Relaxed structures: Ta3NbO10

One point defect at a time was put into Ta3NbO10: O vacancy (site 5 of 6); Ta vacancy (site 3 of 3); Nb interstitial. The perfect cell has 28 atoms. Its lattice was held, and the atoms relaxed.

Ta3NbO10 (Amm2), relaxed in PBEsol (VASP):
{"group": "Amm2", "cell": {"a": 7.141, "b": 7.149, "c": 9.481}, "sites": [["Nb", "2b", 0.5, 0, 0.2992], ["O", "2a", 0, 0, 0.0007], ["O", "2b", 0.5, 0, 0.499], ["O", "4c", 0.2221, 0, 0.6956], ["O", "4c", 0.2782, 0, 0.1967], ["O", "4d", 0, 0.2225, 0.3045], ["O", "4e", 0.5, 0.2225, 0.8033], ["Ta", "2a", 0, 0, 0.2013], ["Ta", "2a", 0, 0, 0.7996], ["Ta", "2b", 0.5, 0, 0.7]]}

A neutral O vacancy (site 5 of 6) in Ta3NbO10 (Amm2), 28-atom cell, relaxed in PBEsol (VASP):
27
Lattice="0 -7.1495 0 7.1407 -3.5747 4.7404 -7.1407 3.5747 4.7404" pbc="T T T"
O -1.602 -3.575 1.642
O 1.587 -3.575 1.939
O -1.991 0 1.861
Ta -0.012 0 1.878
O 1.943 -7.149 2.135
O -3.57 -5.166 2.722
O -3.57 -1.983 2.722
O -0.099 -5.534 2.831
Ta -0.08 -3.575 2.789
O -0.099 -1.616 2.831
Nb -3.57 0 2.853
Nb 3.57 -7.149 3.032
O 3.57 -5.161 3.011
O 3.57 -1.989 3.011
O -7.016 -3.575 4.718
O -0.125 -3.575 4.718
O -3.57 0 4.784
O 1.602 -7.149 6.383
Ta 3.57 -7.149 6.487
Ta 0.012 -3.575 6.619
O 1.991 -3.575 6.601
Ta -3.57 0 6.727
O -1.587 0 6.679
O -1.943 -3.575 6.876
Ta 0.08 -7.149 7.53
O 0.099 -5.191 7.571
O 0.099 -1.959 7.571

A neutral Ta vacancy (site 3 of 3) in Ta3NbO10 (Amm2), 28-atom cell, spin-polarized, relaxed in PBEsol (VASP):
27
Lattice="0 -7.1495 0 7.1407 -3.5747 4.7404 -7.1407 3.5747 4.7404" pbc="T T T"
O -2.093 0 1.657
O 1.513 -3.575 1.908
Ta -0.046 0 1.869
O 1.79 -7.149 2.136
O -2.029 -3.575 2.307
O 3.57 -5.175 2.718
O 3.57 -1.974 2.718
Nb -3.57 0 2.691
O -0.316 -5.518 2.762
Ta -0.135 -3.575 2.85
O -0.316 -1.631 2.762
O -3.57 -5.081 2.911
O -3.57 -2.068 2.911
Nb 3.57 -7.149 2.973
O -3.57 0 4.629
O 3.57 -7.149 4.68
O 0.018 -3.575 4.709
O 2.093 -3.575 6.398
Ta -3.57 0 6.541
Ta 0.046 -3.575 6.609
O -1.513 0 6.648
O -1.79 -3.575 6.876
O 2.029 -7.149 7.048
O 0.316 -5.206 7.502
O 0.316 -1.943 7.502
Ta 0.135 -7.149 7.59
O -0.018 0 9.449

A neutral Nb interstitial in Ta3NbO10 (Amm2), 28-atom cell, spin-polarized, relaxed in PBEsol (VASP):
29
Lattice="0 -7.1495 0 7.1407 -3.5747 4.7404 -7.1407 3.5747 4.7404" pbc="T T T"
O -0.08 -7.064 0.065
O 1.438 -3.906 1.412
O 2.08 -6.897 1.577
Ta 0.151 -7.133 1.984
O -1.592 -3.429 2.049
O -1.85 0.023 2.157
O -3.814 -1.829 2.595
Ta 0.165 -3.738 2.773
O 3.275 -2.007 2.829
O 0.37 -1.653 2.84
Nb -3.576 0.093 2.838
Nb 3.401 -7.093 2.88
O 0.13 -5.629 3.147
O 3.522 -5.17 3.076
O -3.521 -5.071 3.089
Nb 1.867 -2.026 4.355
O 0.066 -3.226 4.749
O -3.548 -0.091 4.731
O 3.542 -7.617 4.83
O 2.115 -3.078 6.261
O 1.53 -7.338 6.558
Ta 3.578 -7.167 6.695
O -1.997 -3.736 6.732
Ta -0.115 -3.515 6.661
Ta -3.777 -0.103 6.678
O -1.726 0.064 6.838
O 0.251 -5.152 7.486
Ta -0.038 0.017 7.635
O -0.058 -1.991 7.731
